Relaxed structures: HfSiO4

The amount of V in HfSiO4 was varied, by putting it in place of one Hf atom in cells of 48 and 24 atoms. In each cell the atoms and the lattice relaxed.

HfSiO4 (I41/amd), relaxed in HSE06 (our DFT code):
{"group": "I4_1/amd", "origin": 2, "cell": {"a": 6.591, "c": 5.959}, "sites": [["Hf", "4b", 0, 0.25, 0.375], ["O", "16h", 0, 0.066, 0.6944], ["Si", "4a", 0, 0.25, 0.875]]}

HfSiO4 (I41/amd), relaxed in AM05+U (VASP):
{"group": "I4_1/amd", "origin": 2, "cell": {"a": 6.568, "c": 5.957}, "sites": [["Hf", "4b", 0, 0.25, 0.375], ["O", "16h", 0, 0.0649, 0.6924], ["Si", "4a", 0, 0.25, 0.875]]}

HfSiO4 (I41/amd), relaxed in SOGGA (VASP):
{"group": "I4_1/amd", "origin": 2, "cell": {"a": 6.555, "c": 5.951}, "sites": [["Hf", "4b", 0, 0.25, 0.375], ["O", "16h", 0, 0.0646, 0.6922], ["Si", "4a", 0, 0.25, 0.875]]}

HfSiO4 (I41/amd), relaxed in HISS (our DFT code):
{"group": "I4_1/amd", "origin": 2, "cell": {"a": 6.566, "c": 5.943}, "sites": [["Hf", "4b", 0, 0.25, 0.375], ["O", "16h", 0, 0.0661, 0.695], ["Si", "4a", 0, 0.25, 0.875]]}

HfSiO4 (I41/amd), relaxed in BLYP (SIESTA):
{"group": "I4_1/amd", "origin": 2, "cell": {"a": 6.673, "c": 6.081}, "sites": [["Hf", "4b", 0, 0.25, 0.375], ["O", "16h", 0, 0.0654, 0.6933], ["Si", "4a", 0, 0.25, 0.875]]}

V substituting for Hf in HfSiO4 (I41/amd), 12.5% V, spin-polarized, relaxed in HSE06 (our DFT code):
{"group": "I-42m", "cell": {"a": 9.275, "c": 11.859}, "sites": [["Hf", "2b", 0, 0, 0.5], ["Hf", "4d", 0, 0.5, 0.25], ["Hf", "8i", 0.2486, 0.2486, 0.8756], ["O", "8i", 0.0896, 0.0896, 0.8469], ["O", "8i", 0.0917, 0.0917, 0.339], ["O", "8i", 0.1525, 0.1525, 0.035], ["O", "8i", 0.1606, 0.1606, 0.5337], ["O", "16j", 0.092, 0.4076, 0.9096], ["O", "16j", 0.1578, 0.3416, 0.7154], ["Si", "4c", 0, 0.5, 0], ["Si", "4e", 0, 0, 0.2474], ["Si", "8i", 0.2462, 0.2462, 0.1242], ["V", "2a", 0, 0, 0]]}

V substituting for Hf in HfSiO4 (I41/amd), 12.5% V, spin-polarized, relaxed in PBEsol (our DFT code):
{"group": "I-42m", "cell": {"a": 9.264, "c": 11.878}, "sites": [["Hf", "2b", 0, 0, 0.5], ["Hf", "4d", 0, 0.5, 0.25], ["Hf", "8i", 0.2487, 0.2487, 0.8756], ["O", "8i", 0.0901, 0.0901, 0.847], ["O", "8i", 0.0921, 0.0921, 0.3399], ["O", "8i", 0.1524, 0.1524, 0.0341], ["O", "8i", 0.1601, 0.1601, 0.5332], ["O", "16j", 0.0924, 0.4073, 0.909], ["O", "16j", 0.1574, 0.3419, 0.716], ["Si", "4c", 0, 0.5, 0], ["Si", "4e", 0, 0, 0.2477], ["Si", "8i", 0.2463, 0.2463, 0.1242], ["V", "2a", 0, 0, 0]]}

V substituting for Hf in HfSiO4 (I41/amd), 12.5% V, spin-polarized, relaxed in r2SCAN (our DFT code):
{"group": "I-42m", "cell": {"a": 9.266, "c": 11.889}, "sites": [["Hf", "2b", 0, 0, 0.5], ["Hf", "4d", 0, 0.5, 0.25], ["Hf", "8i", 0.2487, 0.2487, 0.8757], ["O", "8i", 0.0902, 0.0902, 0.8458], ["O", "8i", 0.0921, 0.0921, 0.339], ["O", "8i", 0.1527, 0.1527, 0.035], ["O", "8i", 0.1601, 0.1601, 0.534], ["O", "16j", 0.0923, 0.4074, 0.9098], ["O", "16j", 0.1575, 0.3419, 0.7152], ["Si", "4c", 0, 0.5, 0], ["Si", "4e", 0, 0, 0.2477], ["Si", "8i", 0.2464, 0.2464, 0.1243], ["V", "2a", 0, 0, 0]]}

V substituting for Hf in HfSiO4 (I41/amd), 12.5% V, spin-polarized, relaxed in r2SCAN+D3(BJ)-ATM (our DFT code):
{"group": "I-42m", "cell": {"a": 9.249, "c": 11.877}, "sites": [["Hf", "2b", 0, 0, 0.5], ["Hf", "4d", 0, 0.5, 0.25], ["Hf", "8i", 0.2487, 0.2487, 0.8756], ["O", "8i", 0.0903, 0.0903, 0.8457], ["O", "8i", 0.0921, 0.0921, 0.339], ["O", "8i", 0.1525, 0.1525, 0.035], ["O", "8i", 0.1601, 0.1601, 0.5341], ["O", "16j", 0.0924, 0.4073, 0.9099], ["O", "16j", 0.1575, 0.342, 0.7151], ["Si", "4c", 0, 0.5, 0], ["Si", "4e", 0, 0, 0.2477], ["Si", "8i", 0.2464, 0.2464, 0.1242], ["V", "2a", 0, 0, 0]]}

V substituting for Hf in HfSiO4 (I41/amd), 12.5% V, spin-polarized, relaxed in HISS (our DFT code):
{"group": "I-42m", "cell": {"a": 9.234, "c": 11.828}, "sites": [["Hf", "2b", 0, 0, 0.5], ["Hf", "4d", 0, 0.5, 0.25], ["Hf", "8i", 0.2485, 0.2485, 0.8754], ["O", "8i", 0.0896, 0.0896, 0.8467], ["O", "8i", 0.0917, 0.0917, 0.3388], ["O", "8i", 0.152, 0.152, 0.0354], ["O", "8i", 0.1608, 0.1608, 0.5339], ["O", "16j", 0.0919, 0.4076, 0.9099], ["O", "16j", 0.158, 0.3418, 0.7149], ["Si", "4c", 0, 0.5, 0], ["Si", "4e", 0, 0, 0.2473], ["Si", "8i", 0.2459, 0.2459, 0.1241], ["V", "2a", 0, 0, 0]]}

V substituting for Hf in HfSiO4 (I41/amd), 25% V, spin-polarized, relaxed in HSE06 (our DFT code):
{"group": "P-4m2", "cell": {"a": 6.532, "c": 5.897}, "sites": [["Hf", "1c", 0.5, 0.5, 0.5], ["Hf", "2g", 0, 0.5, 0.2469], ["O", "4j", 0, 0.1785, 0.3084], ["O", "4j", 0, 0.3107, 0.9319], ["O", "4k", 0.1835, 0.5, 0.5686], ["O", "4k", 0.3154, 0.5, 0.181], ["Si", "1b", 0.5, 0.5, 0], ["Si", "1d", 0, 0, 0.5], ["Si", "2g", 0, 0.5, 0.7528], ["V", "1a", 0, 0, 0]]}

V substituting for Hf in HfSiO4 (I41/amd), 25% V, spin-polarized, relaxed in PBEsol (our DFT code):
{"group": "P-4m2", "cell": {"a": 6.526, "c": 5.91}, "sites": [["Hf", "1c", 0.5, 0.5, 0.5], ["Hf", "2g", 0, 0.5, 0.2471], ["O", "4j", 0, 0.1797, 0.3079], ["O", "4j", 0, 0.3102, 0.9335], ["O", "4k", 0.1842, 0.5, 0.5673], ["O", "4k", 0.3148, 0.5, 0.1823], ["Si", "1b", 0.5, 0.5, 0], ["Si", "1d", 0, 0, 0.5], ["Si", "2g", 0, 0.5, 0.753], ["V", "1a", 0, 0, 0]]}

V substituting for Hf in HfSiO4 (I41/amd), 25% V, spin-polarized, relaxed in r2SCAN (our DFT code):
{"group": "P-4m2", "cell": {"a": 6.528, "c": 5.915}, "sites": [["Hf", "1c", 0.5, 0.5, 0.5], ["Hf", "2g", 0, 0.5, 0.2468], ["O", "4j", 0, 0.1799, 0.3103], ["O", "4j", 0, 0.3107, 0.9316], ["O", "4k", 0.1841, 0.5, 0.5689], ["O", "4k", 0.315, 0.5, 0.1806], ["Si", "1b", 0.5, 0.5, 0], ["Si", "1d", 0, 0, 0.5], ["Si", "2g", 0, 0.5, 0.7525], ["V", "1a", 0, 0, 0]]}

V substituting for Hf in HfSiO4 (I41/amd), 25% V, spin-polarized, relaxed in AM05+U (VASP):
{"group": "P-4m2", "cell": {"a": 6.526, "c": 5.914}, "sites": [["Hf", "1c", 0.5, 0.5, 0.5], ["Hf", "2g", 0, 0.5, 0.2472], ["O", "4j", 0, 0.1811, 0.3096], ["O", "4j", 0, 0.3116, 0.9343], ["O", "4k", 0.1845, 0.5, 0.5664], ["O", "4k", 0.3147, 0.5, 0.1831], ["Si", "1b", 0.5, 0.5, 0], ["Si", "1d", 0, 0, 0.5], ["Si", "2g", 0, 0.5, 0.7521], ["V", "1a", 0, 0, 0]]}

V substituting for Hf in HfSiO4 (I41/amd), 25% V, spin-polarized, relaxed in SOGGA (VASP):
{"group": "P-4m2", "cell": {"a": 6.502, "c": 5.9}, "sites": [["Hf", "1c", 0.5, 0.5, 0.5], ["Hf", "2g", 0, 0.5, 0.2473], ["O", "4j", 0, 0.1806, 0.3077], ["O", "4j", 0, 0.31, 0.9343], ["O", "4k", 0.1847, 0.5, 0.5663], ["O", "4k", 0.3143, 0.5, 0.1833], ["Si", "1b", 0.5, 0.5, 0], ["Si", "1d", 0, 0, 0.5], ["Si", "2g", 0, 0.5, 0.7528], ["V", "1a", 0, 0, 0]]}

V substituting for Hf in HfSiO4 (I41/amd), 25% V, spin-polarized, relaxed in r2SCAN+D3(BJ)-ATM (our DFT code):
{"group": "P-4m2", "cell": {"a": 6.516, "c": 5.909}, "sites": [["Hf", "1c", 0.5, 0.5, 0.5], ["Hf", "2g", 0, 0.5, 0.247], ["O", "4j", 0, 0.18, 0.3103], ["O", "4j", 0, 0.3104, 0.9315], ["O", "4k", 0.1842, 0.5, 0.569], ["O", "4k", 0.3148, 0.5, 0.1805], ["Si", "1b", 0.5, 0.5, 0], ["Si", "1d", 0, 0, 0.5], ["Si", "2g", 0, 0.5, 0.7527], ["V", "1a", 0, 0, 0]]}

V substituting for Hf in HfSiO4 (I41/amd), 25% V, spin-polarized, relaxed in HISS (our DFT code):
{"group": "P-4m2", "cell": {"a": 6.501, "c": 5.88}, "sites": [["Hf", "1c", 0.5, 0.5, 0.5], ["Hf", "2g", 0, 0.5, 0.2474], ["O", "4j", 0, 0.1783, 0.3086], ["O", "4j", 0, 0.3102, 0.9312], ["O", "4k", 0.1835, 0.5, 0.5695], ["O", "4k", 0.3154, 0.5, 0.1804], ["Si", "1b", 0.5, 0.5, 0], ["Si", "1d", 0, 0, 0.5], ["Si", "2g", 0, 0.5, 0.7532], ["V", "1a", 0, 0, 0]]}

V substituting for Hf in HfSiO4 (I41/amd), 25% V, spin-polarized, relaxed in BLYP (SIESTA):
{"group": "P-4m2", "cell": {"a": 6.632, "c": 6.022}, "sites": [["Hf", "1c", 0.5, 0.5, 0.5], ["Hf", "2g", 0, 0.5, 0.2453], ["O", "4j", 0, 0.1801, 0.3094], ["O", "4j", 0, 0.3122, 0.9333], ["O", "4k", 0.1839, 0.5, 0.5664], ["O", "4k", 0.3154, 0.5, 0.1823], ["Si", "1b", 0.5, 0.5, 0], ["Si", "1d", 0, 0, 0.5], ["Si", "2g", 0, 0.5, 0.7512], ["V", "1a", 0, 0, 0]]}
